Relaxed structures: C

The amount of N in C was varied, by putting it in place of one C atom in cells of 50, 32 and 16 atoms. In each cell the atoms and the lattice relaxed.

N substituting for C in C (R-3m), 2% N, relaxed in r2SCAN+rVV10 (VASP):
{"group": "R3m", "cell": {"a": 12.271, "c": 9.952}, "sites": [["C", "3a", 0, 0, 0.8335], ["C", "9b", 0.0662, 0.1323, 0.1675], ["C", "9b", 0.0662, 0.5331, 0.5], ["C", "9b", 0.0666, 0.1333, 0.4995], ["C", "9b", 0.0667, 0.5333, 0.1662], ["C", "9b", 0.1333, 0.0667, 0.4995], ["C", "9b", 0.1335, 0.0668, 0.8334], ["C", "9b", 0.1999, 0.3997, 0.1665], ["C", "9b", 0.1999, 0.3998, 0.8336], ["C", "18c", 0, 0.3997, 0.1664], ["C", "18c", 0.0006, 0.4008, 0.8333], ["C", "18c", 0.1332, 0.4664, 0.4999], ["C", "18c", 0.1345, 0.4676, 0.8337], ["N", "3a", 0, 0, 0.1682]]}

N substituting for C in C (R-3m), 2% N, relaxed in rev-vdW-DF2 (VASP):
{"group": "R3m", "cell": {"a": 12.312, "c": 9.908}, "sites": [["C", "3a", 0, 0, 0.3334], ["C", "9b", 0.0661, 0.1323, 0.6675], ["C", "9b", 0.0662, 0.5331, 0.9999], ["C", "9b", 0.0666, 0.1333, 0.9995], ["C", "9b", 0.0667, 0.5333, 0.6663], ["C", "9b", 0.1333, 0.0667, 0.9996], ["C", "9b", 0.1335, 0.0667, 0.3332], ["C", "9b", 0.1999, 0.3997, 0.6665], ["C", "9b", 0.1999, 0.3998, 0.3336], ["C", "18c", 0, 0.3997, 0.6664], ["C", "18c", 0.0006, 0.4008, 0.3334], ["C", "18c", 0.1332, 0.4664, 0.9999], ["C", "18c", 0.1345, 0.4676, 0.3337], ["N", "3a", 0, 0, 0.6682]]}

N substituting for C in C (R-3m), 2% N, relaxed in LDA (CP2K):
{"group": "R3m", "cell": {"a": 12.21, "c": 9.839}, "sites": [["C", "3a", 0, 0, 0.8331], ["C", "9b", 0.0661, 0.1322, 0.1676], ["C", "9b", 0.0662, 0.5331, 0.4999], ["C", "9b", 0.0666, 0.1333, 0.4996], ["C", "9b", 0.0667, 0.5333, 0.1663], ["C", "9b", 0.1333, 0.0667, 0.4997], ["C", "9b", 0.1335, 0.0667, 0.833], ["C", "9b", 0.1999, 0.3997, 0.1665], ["C", "9b", 0.1999, 0.3998, 0.8337], ["C", "18c", 0, 0.3997, 0.1664], ["C", "18c", 0.0006, 0.4008, 0.8334], ["C", "18c", 0.1332, 0.4664, 0.4998], ["C", "18c", 0.1344, 0.4677, 0.8337], ["N", "3a", 0, 0, 0.1682]]}

N substituting for C in C (R-3m), 3.12% N, relaxed in r2SCAN+rVV10 (VASP):
{"group": "R3m", "cell": {"a": 9.81, "c": 9.934}, "sites": [["C", "3a", 0, 0, 0.0834], ["C", "9b", 0.0002, 0.5001, 0.4164], ["C", "9b", 0.0834, 0.1667, 0.0833], ["C", "9b", 0.0835, 0.1671, 0.7498], ["C", "9b", 0.1656, 0.0828, 0.4171], ["C", "9b", 0.1669, 0.3338, 0.4166], ["C", "9b", 0.1671, 0.0836, 0.7497], ["C", "18c", 0.0001, 0.2489, 0.4168], ["C", "18c", 0.0007, 0.2505, 0.0833], ["N", "3a", 0, 0, 0.4176]]}

N substituting for C in C (R-3m), 3.12% N, relaxed in rev-vdW-DF2 (VASP):
{"group": "R3m", "cell": {"a": 9.844, "c": 9.893}, "sites": [["C", "3a", 0, 0, 0.4583], ["C", "9b", 0.0002, 0.5001, 0.7914], ["C", "9b", 0.0834, 0.1667, 0.4582], ["C", "9b", 0.0835, 0.1671, 0.1248], ["C", "9b", 0.1655, 0.0828, 0.7922], ["C", "9b", 0.1669, 0.3338, 0.7917], ["C", "9b", 0.1671, 0.0835, 0.1247], ["C", "18c", 0.0001, 0.2489, 0.7918], ["C", "18c", 0.0007, 0.2505, 0.4583], ["N", "3a", 0, 0, 0.7926]]}

N substituting for C in C (R-3m), 3.12% N, relaxed in LDA (CP2K):
{"group": "R3m", "cell": {"a": 9.762, "c": 9.828}, "sites": [["C", "3a", 0, 0, 0.4583], ["C", "9b", 0.0002, 0.5001, 0.7914], ["C", "9b", 0.0834, 0.1667, 0.4581], ["C", "9b", 0.0835, 0.167, 0.1249], ["C", "9b", 0.1654, 0.0827, 0.7922], ["C", "9b", 0.1669, 0.3337, 0.7916], ["C", "9b", 0.1671, 0.0835, 0.1247], ["C", "18c", 0.0001, 0.2489, 0.7917], ["C", "18c", 0.0007, 0.2505, 0.4583], ["N", "3a", 0, 0, 0.7926]]}

N substituting for C in C (R-3m), 6.25% N, relaxed in r2SCAN+rVV10 (VASP):
{"group": "R3m", "cell": {"a": 4.896, "c": 19.732}, "sites": [["C", "3a", 0, 0, 0.0832], ["C", "3a", 0, 0, 0.5835], ["C", "3a", 0, 0, 0.9169], ["C", "9b", 0, 0.5, 0.9168], ["C", "9b", 0, 0.5, 0.5836], ["C", "9b", 0.0002, 0.5001, 0.0831], ["C", "9b", 0.1673, 0.3346, 0.7498], ["N", "3a", 0, 0, 0.4163]]}

N substituting for C in C (R-3m), 6.25% N, relaxed in rev-vdW-DF2 (VASP):
{"group": "R3m", "cell": {"a": 4.913, "c": 19.668}, "sites": [["C", "3a", 0, 0, 0.1669], ["C", "3a", 0, 0, 0.3331], ["C", "3a", 0, 0, 0.6665], ["C", "9b", 0.0013, 0.5006, 0.8335], ["C", "9b", 0.1667, 0.3334, 0.6665], ["C", "9b", 0.1667, 0.3334, 0.9997], ["C", "9b", 0.1669, 0.3337, 0.5002], ["N", "3a", 0, 0, 0.8338]]}

N substituting for C in C (R-3m), 6.25% N, relaxed in LDA (CP2K):
{"group": "R3m", "cell": {"a": 4.872, "c": 19.506}, "sites": [["C", "3a", 0, 0, 0.167], ["C", "3a", 0, 0, 0.333], ["C", "3a", 0, 0, 0.6663], ["C", "9b", 0.0011, 0.5006, 0.8336], ["C", "9b", 0.1667, 0.3333, 0.6664], ["C", "9b", 0.1667, 0.3334, 0.9997], ["C", "9b", 0.167, 0.334, 0.5003], ["N", "3a", 0, 0, 0.8338]]}
